Relaxed structures: KYS2

A uniaxial stress strained KYS2 along [1-100]. Positive strain is tensile. The atoms and the rest of the lattice relaxed, so that the only stress is the imposed one.

KYS2 (R-3m), -1.5% uniaxial strain along [1-100], relaxed in PBE (VASP):
{"group": "C2/m", "cell": {"a": 6.912, "b": 4.067, "c": 7.755, "beta": 107.64}, "sites": [["K", "2d", 0, 0.5, 0.5], ["S", "4i", 0.2341, 0.5, 0.202], ["Y", "2a", 0, 0, 0]]}

KYS2 (R-3m), +1.5% uniaxial strain along [1-100], relaxed in PBE (VASP):
{"group": "C2/m", "cell": {"a": 7.123, "b": 4.038, "c": 7.702, "beta": 107.67}, "sites": [["K", "2d", 0, 0.5, 0.5], ["S", "4i", 0.2336, 0.5, 0.2009], ["Y", "2a", 0, 0, 0]]}

KYS2 (R-3m), +3% uniaxial strain along [1-100], relaxed in PBE (VASP):
{"group": "C2/m", "cell": {"a": 7.228, "b": 4.025, "c": 7.679, "beta": 107.78}, "sites": [["K", "2d", 0, 0.5, 0.5], ["S", "4i", 0.2333, 0.5, 0.2004], ["Y", "2a", 0, 0, 0]]}

KYS2 (R-3m), +3% uniaxial strain along [1-100], other dimensions held, relaxed in PBE (VASP):
{"group": "C2/m", "cell": {"a": 7.228, "b": 4.051, "c": 7.749, "beta": 108.11}, "sites": [["K", "2d", 0, 0.5, 0.5], ["S", "4i", 0.2339, 0.5, 0.1991], ["Y", "2a", 0, 0, 0]]}
